Computed properties of Pb3ZrSn2O9 (Cmmm)

This crystal was derived from Pb3ZrTi2O9 (Cmmm; itself made from PbTiO3 by substitution) by replacing Ti by Sn.

r2SCAN: meta-GGA DFT (VASP), gave the structure
PBEsol: plane-wave DFT (VASP), relaxed for itself
SevenNet-0: machine-learned potential, relaxed for itself

Computing times, on virtual CPUs of a shared server
Method | k-points | One run
r2SCAN (VASP) | 5×5×7 | 4.2 min on 8 CPUs
PBEsol (VASP) | 5×5×7 | 3.3 min on 4 CPUs
LAK (VASP) | 5×5×7 | 18 min on 2 CPUs
SevenNet-0 | n/a | under 1 s on 1 CPU
One run is the wall time to compute the 15-atom cell from scratch, at fixed geometry with those k-points, plus any analysis of its bands, orbitals and charges, which differs between methods.

A machine-learned potential finds that this structure, once disturbed, distorts and gains at least 30 meV per atom. Spin-orbit coupling is left out of the properties listed below, though the crystal holds Pb.

Property | Method and value
Band gap (eV) | r2SCAN gives 3.13, PBEsol gives 2.57
Formation energy (eV/atom) | r2SCAN gives −1.972, PBEsol gives −1.830, SevenNet-0 gives −1.752
Volume per atom (Å³) | r2SCAN gives 13.89, PBEsol gives 13.80, SevenNet-0 gives 14.38
Harmonic-mean electron mass (m_e) | r2SCAN gives 0.328, PBEsol gives 0.309

In r2SCAN the gap is nearly direct; the valence edge is mainly O p; the conduction edge is mainly Pb p.

At 0 K, SevenNet-0 finds it unstable, with imaginary vibration at the zone centre (down to 138i cm⁻¹).

data_Pb3ZrSn2O9
_symmetry_space_group_name_H-M 'Cmmm'
_symmetry_Int_Tables_number 65
_cell_length_a 5.802
_cell_length_b 17.434
_cell_length_c 4.12
_cell_angle_alpha 90
_cell_angle_beta 90
_cell_angle_gamma 90
loop_
_atom_site_label
_atom_site_fract_x
_atom_site_fract_y
_atom_site_fract_z
O1 0.2443 0.0839 0.5
O2 0 0.1739 0
O3 0.25 0.25 0.5
O4 0 0.5 0
Sn1 0 0.1663 0.5
Zr1 0 0.5 0.5
Pb1 0 0 0
Pb2 0 0.326 0

Zr has 6 O at 2.06 to 2.08 Å; Sn has 6 O at 2.02 to 2.06 Å.